Computed properties of Sc2AsO2 (I4/mmm)

This crystal was built from Y2BiO2 (I4/mmm) by replacing Bi by As, then replacing Y by Sc.

Method
We optimised the atoms and lattice with plane-wave PBEsol in our DFT code, keeping the symmetry. For comparison we relaxed it with the hybrid HSE06 (our DFT code), the machine-learned potential SevenNet-l3i5 and r2SCAN (our DFT code).

Computing times, on virtual CPUs of a shared AMD EPYC server
Method | k-points | One run
PBEsol (our DFT code) | 10×10×10 | 24 s on 1 CPU
r2SCAN (our DFT code) | 10×10×10 | 19 s on 1 CPU
r2SCAN+SOC (VASP) | 10×10×10 | not given
SCAN+rVV10 (VASP) | 10×10×10 | not given
HSE06 (our DFT code) | 8×8×8 | 29 s on 4 CPUs
SevenNet-l3i5 | n/a | under 1 s on 1 CPU
One run is the wall time to compute the 5-atom cell from scratch, at fixed geometry with those k-points, plus any analysis of its bands, orbitals and charges, which differs between methods.

HSE06 tends to make a metal's bands too wide and its moments too large, so a GGA is often nearer to measurement. The density of states is a broadened average over interpolated bands, and can be 20% or more from the value at the Fermi level itself.

Structure
Tetragonal, I4/mmm (No. 139), with a = 3.527 Å, c = 11.928 Å
O 4d (0, 1/2, 1/4)
Sc 4e (0, 0, 0.3365)
As 2a (0, 0, 0)

Properties
Formation energy (eV/atom): PBEsol gives −2.643, HSE06 gives −2.728, SevenNet-l3i5 gives −2.548, r2SCAN gives −2.821
Volume per atom (Å³): PBEsol gives 14.84, HSE06 gives 15.19, SevenNet-l3i5 gives 14.84, r2SCAN gives 15.18
Bulk modulus (GPa): PBEsol gives 96, HSE06 gives 97, r2SCAN gives 97
Density of states at E_F (states/eV per atom): PBEsol gives 0.13, HSE06 gives 0.11, r2SCAN gives 0.13
Shear modulus (GPa): PBEsol gives 32, HSE06 gives 26, r2SCAN gives 28
Highest phonon at Γ (cm⁻¹): PBEsol gives 630, HSE06 gives 640, SevenNet-l3i5 gives 537, r2SCAN gives 636

It has no band gap in PBEsol, and the states at the Fermi level are mainly As p. It has none in HSE06 either.

Stability
At 0 K, PBEsol finds no imaginary vibration at the zone centre, though SevenNet-l3i5 finds it unstable against strain.